Relaxed structures: LaSc2Si4

Biaxial strain was applied to LaSc2Si4 in the (001) plane. Positive strain is tensile. Indices refer to the conventional cell of the ordered crystal (Immm). The atoms and the rest of the lattice relaxed, so that the only stress is the imposed one.

LaSc2Si4 (Immm), relaxed in r2SCAN (VASP):
{"group": "Immm", "cell": {"a": 3.833, "b": 4.224, "c": 16.988}, "sites": [["La", "2a", 0, 0, 0], ["Sc", "4j", 0, 0.5, 0.3166], ["Si", "4i", 0, 0, 0.4289], ["Si", "4j", 0, 0.5, 0.156]]}

LaSc2Si4 (Immm), relaxed in PBEsol (VASP):
{"group": "Immm", "cell": {"a": 3.815, "b": 4.145, "c": 16.898}, "sites": [["La", "2a", 0, 0, 0], ["Sc", "4j", 0, 0.5, 0.3163], ["Si", "4i", 0, 0, 0.4291], ["Si", "4j", 0, 0.5, 0.1562]]}

LaSc2Si4 (Immm), relaxed in SG4 (VASP):
{"group": "Immm", "cell": {"a": 3.811, "b": 4.134, "c": 16.894}, "sites": [["La", "2a", 0, 0, 0], ["Sc", "4j", 0, 0.5, 0.316], ["Si", "4i", 0, 0, 0.4293], ["Si", "4j", 0, 0.5, 0.1556]]}

LaSc2Si4 (Immm), -0.5% biaxial strain in the (001) plane, relaxed in r2SCAN (VASP):
{"group": "Immm", "cell": {"a": 3.814, "b": 4.203, "c": 17.026}, "sites": [["La", "2a", 0, 0, 0], ["Sc", "4j", 0, 0.5, 0.3164], ["Si", "4i", 0, 0, 0.4289], ["Si", "4j", 0, 0.5, 0.156]]}

LaSc2Si4 (Immm), -0.5% biaxial strain in the (001) plane, relaxed in PBEsol (VASP):
{"group": "Immm", "cell": {"a": 3.796, "b": 4.124, "c": 16.934}, "sites": [["La", "2a", 0, 0, 0], ["Sc", "4j", 0, 0.5, 0.316], ["Si", "4i", 0, 0, 0.4291], ["Si", "4j", 0, 0.5, 0.1562]]}

LaSc2Si4 (Immm), -0.5% biaxial strain in the (001) plane, relaxed in SG4 (VASP):
{"group": "Immm", "cell": {"a": 3.792, "b": 4.113, "c": 16.929}, "sites": [["La", "2a", 0, 0, 0], ["Sc", "4j", 0, 0.5, 0.3157], ["Si", "4i", 0, 0, 0.4293], ["Si", "4j", 0, 0.5, 0.1556]]}

LaSc2Si4 (Immm), -1% biaxial strain in the (001) plane, relaxed in r2SCAN (VASP):
{"group": "Immm", "cell": {"a": 3.795, "b": 4.182, "c": 17.061}, "sites": [["La", "2a", 0, 0, 0], ["Sc", "4j", 0, 0.5, 0.3162], ["Si", "4i", 0, 0, 0.4289], ["Si", "4j", 0, 0.5, 0.156]]}

LaSc2Si4 (Immm), -1% biaxial strain in the (001) plane, relaxed in PBEsol (VASP):
{"group": "Immm", "cell": {"a": 3.777, "b": 4.104, "c": 16.971}, "sites": [["La", "2a", 0, 0, 0], ["Sc", "4j", 0, 0.5, 0.3157], ["Si", "4i", 0, 0, 0.4291], ["Si", "4j", 0, 0.5, 0.1562]]}

LaSc2Si4 (Immm), -1% biaxial strain in the (001) plane, relaxed in SG4 (VASP):
{"group": "Immm", "cell": {"a": 3.773, "b": 4.093, "c": 16.966}, "sites": [["La", "2a", 0, 0, 0], ["Sc", "4j", 0, 0.5, 0.3154], ["Si", "4i", 0, 0, 0.4293], ["Si", "4j", 0, 0.5, 0.1557]]}

LaSc2Si4 (Immm), -1.5% biaxial strain in the (001) plane, relaxed in r2SCAN (VASP):
{"group": "Immm", "cell": {"a": 3.776, "b": 4.161, "c": 17.099}, "sites": [["La", "2a", 0, 0, 0], ["Sc", "4j", 0, 0.5, 0.3159], ["Si", "4i", 0, 0, 0.429], ["Si", "4j", 0, 0.5, 0.156]]}

LaSc2Si4 (Immm), -1.5% biaxial strain in the (001) plane, relaxed in PBEsol (VASP):
{"group": "Immm", "cell": {"a": 3.758, "b": 4.083, "c": 17.01}, "sites": [["La", "2a", 0, 0, 0], ["Sc", "4j", 0, 0.5, 0.3154], ["Si", "4i", 0, 0, 0.4291], ["Si", "4j", 0, 0.5, 0.1562]]}

LaSc2Si4 (Immm), -1.5% biaxial strain in the (001) plane, relaxed in SG4 (VASP):
{"group": "Immm", "cell": {"a": 3.754, "b": 4.072, "c": 17.003}, "sites": [["La", "2a", 0, 0, 0], ["Sc", "4j", 0, 0.5, 0.3151], ["Si", "4i", 0, 0, 0.4293], ["Si", "4j", 0, 0.5, 0.1557]]}

LaSc2Si4 (Immm), -1.5% biaxial strain in the (001) plane, other dimensions held, relaxed in r2SCAN (VASP):
{"group": "Immm", "cell": {"a": 3.776, "b": 4.161, "c": 16.987}, "sites": [["La", "2a", 0, 0, 0], ["Sc", "4j", 0, 0.5, 0.316], ["Si", "4i", 0, 0, 0.429], ["Si", "4j", 0, 0.5, 0.156]]}

LaSc2Si4 (Immm), -1.5% biaxial strain in the (001) plane, other dimensions held, relaxed in PBEsol (VASP):
{"group": "Immm", "cell": {"a": 3.758, "b": 4.083, "c": 16.898}, "sites": [["La", "2a", 0, 0, 0], ["Sc", "4j", 0, 0.5, 0.3156], ["Si", "4i", 0, 0, 0.4291], ["Si", "4j", 0, 0.5, 0.1562]]}

LaSc2Si4 (Immm), -1.5% biaxial strain in the (001) plane, other dimensions held, relaxed in SG4 (VASP):
{"group": "Immm", "cell": {"a": 3.754, "b": 4.072, "c": 16.893}, "sites": [["La", "2a", 0, 0, 0], ["Sc", "4j", 0, 0.5, 0.3153], ["Si", "4i", 0, 0, 0.4293], ["Si", "4j", 0, 0.5, 0.1557]]}
